Relaxed structures: CdHg5Te6

One point defect at a time was put into CdHg5Te6: Hg-on-Te antisite (site 3 of 6); Te vacancy (site 4 of 6); Hg vacancy (site 1 of 5). The perfect cell has 36 atoms. Its lattice was held, and the atoms relaxed.

A neutral Hg-on-Te antisite (site 3 of 6) in CdHg5Te6 (P3m1), 36-atom cell, relaxed in r2SCAN:
{"group": "P31m", "cell": {"a": 8.052, "c": 22.762}, "sites": [["Cd", "3c", 0, 0.6668, 0.9999], ["Hg", "1a", 0, 0, 0.1659], ["Hg", "1a", 0, 0, 0.5482], ["Hg", "1a", 0, 0, 0.6773], ["Hg", "2b", "1/3", "2/3", 0.1659], ["Hg", "2b", "1/3", "2/3", 0.6651], ["Hg", "3c", 0, 0.3301, 0.3323], ["Hg", "3c", 0, 0.3355, 0.8339], ["Hg", "3c", 0, 0.6696, 0.5001], ["Te", "1a", 0, 0, 0.0402], ["Te", "2b", "1/3", "2/3", 0.0402], ["Te", "2b", "1/3", "2/3", 0.5409], ["Te", "3c", 0, 0.3337, 0.2075], ["Te", "3c", 0, 0.3383, 0.7081], ["Te", "3c", 0, 0.6668, 0.375], ["Te", "3c", 0, 0.6683, 0.8746]]}

A neutral Hg-on-Te antisite (site 3 of 6) in CdHg5Te6 (P3m1), 36-atom cell, relaxed in PBEsol:
{"group": "P31m", "cell": {"a": 7.973, "c": 22.531}, "sites": [["Cd", "3c", 0, 0.3333, 0.0002], ["Hg", "1a", 0, 0, 0.3241], ["Hg", "1a", 0, 0, 0.4527], ["Hg", "1a", 0, 0, 0.8342], ["Hg", "2b", "1/3", "2/3", 0.3345], ["Hg", "2b", "1/3", "2/3", 0.8341], ["Hg", "3c", 0, 0.3311, 0.4998], ["Hg", "3c", 0, 0.6655, 0.1663], ["Hg", "3c", 0, 0.6699, 0.6675], ["Te", "1a", 0, 0, 0.9598], ["Te", "2b", "1/3", "2/3", 0.4588], ["Te", "2b", "1/3", "2/3", 0.9597], ["Te", "3c", 0, 0.3323, 0.1254], ["Te", "3c", 0, 0.3334, 0.6249], ["Te", "3c", 0, 0.6623, 0.292], ["Te", "3c", 0, 0.6663, 0.7924]]}

A neutral Te vacancy (site 4 of 6) in CdHg5Te6 (P3m1), 36-atom cell, relaxed in r2SCAN:
{"group": "P31m", "cell": {"a": 8.052, "c": 22.762}, "sites": [["Cd", "1a", 0, 0, 0.0004], ["Cd", "2b", "1/3", "2/3", 0.0007], ["Hg", "1a", 0, 0, 0.3916], ["Hg", "2b", "1/3", "2/3", 0.5367], ["Hg", "3c", 0, 0.3252, 0.6651], ["Hg", "3c", 0, 0.3497, 0.167], ["Hg", "3c", 0, 0.5861, 0.3285], ["Hg", "3c", 0, 0.666, 0.8333], ["Te", "1a", 0, 0, 0.8768], ["Te", "2b", "1/3", "2/3", 0.3887], ["Te", "2b", "1/3", "2/3", 0.8774], ["Te", "3c", 0, 0.3053, 0.5414], ["Te", "3c", 0, 0.333, 0.0435], ["Te", "3c", 0, 0.6614, 0.7099], ["Te", "3c", 0, 0.6769, 0.211]]}

A neutral Te vacancy (site 4 of 6) in CdHg5Te6 (P3m1), 36-atom cell, relaxed in PBEsol:
{"group": "P31m", "cell": {"a": 7.973, "c": 22.531}, "sites": [["Cd", "1a", 0, 0, 0.9998], ["Cd", "2b", "1/3", "2/3", 0.9992], ["Hg", "1a", 0, 0, 0.5991], ["Hg", "2b", "1/3", "2/3", 0.4676], ["Hg", "3c", 0, 0.3343, 0.1673], ["Hg", "3c", 0, 0.4067, 0.6694], ["Hg", "3c", 0, 0.6543, 0.8322], ["Hg", "3c", 0, 0.672, 0.3362], ["Te", "1a", 0, 0, 0.1238], ["Te", "2b", "1/3", "2/3", 0.1231], ["Te", "2b", "1/3", "2/3", 0.6093], ["Te", "3c", 0, 0.3248, 0.7884], ["Te", "3c", 0, 0.3375, 0.2912], ["Te", "3c", 0, 0.6671, 0.9563], ["Te", "3c", 0, 0.6983, 0.4603]]}

A neutral Hg vacancy (site 1 of 5) in CdHg5Te6 (P3m1), 36-atom cell, relaxed in r2SCAN:
{"group": "P31m", "cell": {"a": 8.052, "c": 22.762}, "sites": [["Cd", "3c", 0, 0.3344, 0.9922], ["Hg", "1a", 0, 0, 0.3315], ["Hg", "2b", "1/3", "2/3", 0.3319], ["Hg", "2b", "1/3", "2/3", 0.8471], ["Hg", "3c", 0, 0.3332, 0.5021], ["Hg", "3c", 0, 0.6661, 0.1617], ["Hg", "3c", 0, 0.6755, 0.6732], ["Te", "1a", 0, 0, 0.2062], ["Te", "1a", 0, 0, 0.7183], ["Te", "2b", "1/3", "2/3", 0.2066], ["Te", "2b", "1/3", "2/3", 0.7114], ["Te", "3c", 0, 0.3088, 0.8687], ["Te", "3c", 0, 0.3332, 0.3756], ["Te", "3c", 0, 0.6666, 0.0372], ["Te", "3c", 0, 0.6669, 0.5447]]}

A neutral Hg vacancy (site 1 of 5) in CdHg5Te6 (P3m1), 36-atom cell, relaxed in PBEsol:
{"group": "P31m", "cell": {"a": 7.973, "c": 22.531}, "sites": [["Cd", "3c", 0, 0.6655, 0.009], ["Hg", "1a", 0, 0, 0.668], ["Hg", "2b", "1/3", "2/3", 0.1558], ["Hg", "2b", "1/3", "2/3", 0.6678], ["Hg", "3c", 0, 0.3213, 0.3258], ["Hg", "3c", 0, 0.3337, 0.8386], ["Hg", "3c", 0, 0.6665, 0.497], ["Te", "1a", 0, 0, 0.2766], ["Te", "1a", 0, 0, 0.7937], ["Te", "2b", "1/3", "2/3", 0.2886], ["Te", "2b", "1/3", "2/3", 0.7935], ["Te", "3c", 0, 0.3326, 0.4538], ["Te", "3c", 0, 0.3333, 0.9638], ["Te", "3c", 0, 0.6666, 0.6235], ["Te", "3c", 0, 0.6943, 0.133]]}
